Monoclinic W4GeSi7 from first principles

W4GeSi7 was derived from Ti4GeSi7 (C2; itself made from TiSi2 by substitution) by replacing Ti by W.

Method
We optimised the atoms and lattice with plane-wave PBEsol in GPAW, keeping the symmetry. For comparison we relaxed it with the machine-learned potential MACE-MPA-0.

Computing times, on virtual CPUs of a shared server
Method | k-points | One run
PBEsol (GPAW) | 7×7×4 | 70 s on 8 CPUs
r2SCAN (VASP) | 7×7×4 | not given
MACE-MPA-0 | n/a | under 1 s on 1 CPU
One run is the wall time to compute the 12-atom cell from scratch, at fixed geometry with those k-points, plus any analysis of its bands, orbitals and charges, which differs between methods.

The density of states is a broadened average over interpolated bands, and can be 20% or more from the value at the Fermi level itself. The orbitals' densities at the program's own Fermi level add up to more than the PBEsol density of states. Two such values in three are over 10% too low, and some by half.

Structure
The crystal is monoclinic (C2). Its primitive cell in POSCAR format:
W4GeSi7
1.0
2.2945 -3.967 0.0019
2.2945 3.967 0.0019
0.0064 0 8.9512
Si W Ge
7 4 1
Direct
0.837 0.665 0.2501
0.1626 0.3337 0.2541
0.8358 0.1642 0.5
0.1627 0.8373 0.5
0.335 0.163 0.7499
0.6663 0.8374 0.7459
0.6656 0.3344 0
0.5024 0.0049 0.2526
0.0013 0.9987 0
0.9951 0.4976 0.7474
0.499 0.501 0.5
0.3372 0.6628 0

Stability
At 0 K, MACE-MPA-0 finds no imaginary vibration in a supercell of 48 atoms.

Properties
Property | Method and value
Formation energy (eV/atom) | PBEsol gives −0.257, MACE-MPA-0 gives −0.212
Volume per atom (Å³) | PBEsol gives 13.58, MACE-MPA-0 gives 13.61
Bulk modulus (GPa) | MACE-MPA-0 gives 305
Density of states within 0.4 eV of E_F (states/eV per atom) | PBEsol gives 0.29

It has no band gap in PBEsol, and the states at the Fermi level are mainly W d.